Relaxed structures: Nb2AlC

In Nb2AlC, a fraction x of the Al atoms was replaced by Si. Every composition used one cell of 24 atoms with 6 of these sites, and the atoms and the lattice relaxed.

Nb2AlC (P63/mmc), relaxed in MS0 (VASP):
{"group": "P6_3/mmc", "cell": {"a": 3.104, "c": 13.884}, "sites": [["Al", "2c", "1/3", "2/3", 0.25], ["C", "2a", 0, 0, 0], ["Nb", "4f", "1/3", "2/3", 0.5888]]}

Nb12Al5SiC6 (P-62m), relaxed in PBEsol (GPAW):
{"group": "P-62m", "cell": {"a": 5.353, "c": 13.668}, "sites": [["Al", "2c", "1/3", "2/3", 0], ["Al", "3g", 0, 0.3354, 0.5], ["C", "6i", 0, 0.6662, 0.2476], ["Nb", "2e", 0, 0, 0.3379], ["Nb", "4h", "1/3", "2/3", 0.3368], ["Nb", "6i", 0, 0.3293, 0.157], ["Si", "1a", 0, 0, 0]]}

Nb12Al5SiC6 (P-62m), relaxed in MS0 (VASP):
{"group": "P-62m", "cell": {"a": 5.381, "c": 13.71}, "sites": [["Al", "2c", "1/3", "2/3", 0], ["Al", "3g", 0, 0.3357, 0.5], ["C", "6i", 0, 0.6662, 0.2477], ["Nb", "2e", 0, 0, 0.3382], ["Nb", "4h", "1/3", "2/3", 0.3369], ["Nb", "6i", 0, 0.3291, 0.157], ["Si", "1a", 0, 0, 0]]}

Nb6AlSi2C3 (Cmcm), relaxed in PBEsol (GPAW):
{"group": "Cmcm", "cell": {"a": 9.393, "b": 5.422, "c": 12.998}, "sites": [["Al", "4c", 0, 0.1632, 0.25], ["C", "4b", 0, 0.5, 0], ["C", "8e", 0.1659, 0, 0], ["Nb", "8f", 0, 0.172, 0.5916], ["Nb", "16h", 0.1694, 0.3361, 0.0936], ["Si", "8g", 0.1654, 0.3327, 0.75]]}

Nb6AlSi2C3 (Cmcm), relaxed in MS0 (VASP):
{"group": "Cmcm", "cell": {"a": 9.456, "b": 5.458, "c": 13.014}, "sites": [["Al", "4c", 0, 0.1627, 0.25], ["C", "4b", 0, 0.5, 0], ["C", "8e", 0.1661, 0, 0], ["Nb", "8f", 0, 0.1721, 0.5913], ["Nb", "16h", 0.1695, 0.3363, 0.0937], ["Si", "8g", 0.1652, 0.3328, 0.75]]}

Nb12AlSi5C6 (P-62m), relaxed in PBEsol (GPAW):
{"group": "P-62m", "cell": {"a": 5.465, "c": 12.709}, "sites": [["Al", "1a", 0, 0, 0], ["C", "6i", 0, 0.6678, 0.2531], ["Nb", "2e", 0, 0, 0.3465], ["Nb", "4h", "1/3", "2/3", 0.3486], ["Nb", "6i", 0, 0.3395, 0.1592], ["Si", "2c", "1/3", "2/3", 0], ["Si", "3g", 0, 0.3321, 0.5]]}

Nb12AlSi5C6 (P-62m), relaxed in MS0 (VASP):
{"group": "P-62m", "cell": {"a": 5.501, "c": 12.732}, "sites": [["Al", "1a", 0, 0, 0], ["C", "6i", 0, 0.6678, 0.2531], ["Nb", "2e", 0, 0, 0.3463], ["Nb", "4h", "1/3", "2/3", 0.3487], ["Nb", "6i", 0, 0.3396, 0.1593], ["Si", "2c", "1/3", "2/3", 0], ["Si", "3g", 0, 0.3321, 0.5]]}

Nb2SiC (P63/mmc), relaxed in MS0 (VASP):
{"group": "P6_3/mmc", "cell": {"a": 3.208, "c": 12.406}, "sites": [["C", "2a", 0, 0, 0], ["Nb", "4f", "1/3", "2/3", 0.0958], ["Si", "2d", "1/3", "2/3", 0.75]]}
